Computed properties of Hf5S6Se2Te2 (Cm)

The starting structure is that of HfS2 (P-3m1), with 1/5 of the S replaced by Te and 1/5 of the S replaced by Se in one ordered arrangement.

PBE+D3(BJ): plane-wave DFT (VASP), gave the structure
r2SCAN+rVV10: meta-GGA DFT (VASP), at the PBE+D3(BJ) geometry

Computing times, on virtual CPUs of a shared server
Method | k-points | One run
PBE+D3(BJ) (VASP) | 8×4×8 | 3 min on 8 CPUs
r2SCAN+rVV10 (VASP) | 8×4×8 | 6.9 min on 16 CPUs
One run is the wall time to compute the 15-atom cell from scratch, at fixed geometry with those k-points, plus any analysis of its bands, orbitals and charges, which differs between methods.

The density of states is a broadened average over interpolated bands, and can be 20% or more from the value at the Fermi level itself. The orbitals' densities at the program's own Fermi level add up to more than the PBE+D3(BJ) density of states. Two such values in three are over 10% too low, and some by half. The formation energy's elemental references include the S8 molecule. The k-mesh alone can make changes of about 3% in the density of states, so its trend here is hardly resolved.

The crystal is monoclinic (Cm). Its primitive cell in extended XYZ format, in Å:
15
Lattice="0 3.671 0 2.1931 0 -8.9543 -10.9395 -1.8355 0" pbc="T T T"
S -4.786 1.835 -5.943
S -6.975 0 -8.356
S -6.715 1.835 -1.237
S -1.563 1.835 -0.542
S -7.432 0 -4.211
S 1.32 0 -6.522
Se -10.151 1.835 -2.509
Se -1.304 1.835 -4.691
Te -2.298 0 -8.124
Te -3.825 0 -2.636
Hf -8.669 1.835 -8.884
Hf -8.339 0 -1.805
Hf -5.824 1.835 -3.635
Hf -3.121 0 -5.406
Hf -0.29 1.835 -7.135

Property | PBE+D3(BJ) | r2SCAN+rVV10
Formation energy (eV/atom) | −1.433 | n/a
Volume per atom (Å³) | 23.97 | n/a
Density of states within 0.4 eV of E_F (states/eV per atom) | 0.13 | 0.09

It has no band gap in PBE+D3(BJ), and the states at the Fermi level are mainly Hf d and Te p.